Crystal record: MgScAgNi (F-43m)

This crystal was modelled from MgScPdNi (F-43m) by replacing Pd by Ag.

The geometry is from r2SCAN (our DFT code, 500 eV cutoff) under symmetry constraints. Values from the hybrid HSE06 (our DFT code) follow a separate relaxation.

Computing times, on virtual CPUs of a shared AMD EPYC server
Method | k-points | One run
r2SCAN (our DFT code) | 10×10×10 | 29 s on 1 CPU
r2SCAN+rVV10 (our DFT code) | 10×10×10 | 19 s on 1 CPU
HSE06 (our DFT code) | 8×8×8 | 34 s on 4 CPUs
HISS (our DFT code) | 8×8×8 | 34 s on 4 CPUs
One run is the wall time to compute the 4-atom cell from scratch, at fixed geometry with those k-points, plus any analysis of its bands, orbitals and charges, which differs between methods.

The properties listed below are for a state with no moment on Ni. The plasma energy is the unscreened one, from the bands' slopes on the Fermi surface, which was sampled on a fine grid of its own, and not on the k-mesh. It is not the plasmon's energy, which is shifted by transitions between bands. Among metals that have been measured, Drude fits to optical data mostly come within 10% of such values for simple and noble metals. They are up to about 40% lower for transition metals and their compounds, and lower still for strongly correlated ones. The resistivity is only the part that phonons cause in a perfect, ordered crystal, by the Boltzmann equation with harmonic phonons and no thermal expansion. ABINIT's is scaled to our DFT code's PBEsol plasma energy. In tests, half of 74 compounds measured 1.1 to 2 times r2SCAN's value, or 1.2 to 2.1 times PBEsol's, in part from their defects. A quarter measured more, carbides often several times as much, and a few about a third less than was computed. HSE06 tends to make a metal's bands too wide and its moments too large, so a GGA is often nearer to measurement.

The crystal is cubic (F-43m). Its primitive cell in JSON:
{"lattice_angstrom": [[0.0, 3.227, 3.227], [3.227, 0.0, 3.227], [3.227, 3.227, 0.0]], "species": ["Mg", "Sc", "Ni", "Ag"], "fractional": [[0.5, 0.5, 0.5], [0.0, 0.0, 0.0], [0.75, 0.75, 0.75], [0.25, 0.25, 0.25]]}

At 0 K, r2SCAN finds no imaginary vibration in a supercell of 256 atoms.

Formation energy (eV/atom): r2SCAN gives −0.235, HSE06 gives −0.246
Volume per atom (Å³): r2SCAN gives 16.80, HSE06 gives 17.05
Resistivity from phonons at 300 K (mean over directions), in μΩ cm: r2SCAN gives 13.1
Drude plasma energy (mean over directions), in eV: r2SCAN gives 5.81

It has no band gap in r2SCAN, and the states at the Fermi level are mainly Sc d and Ni d. It has none in HSE06 or HISS either.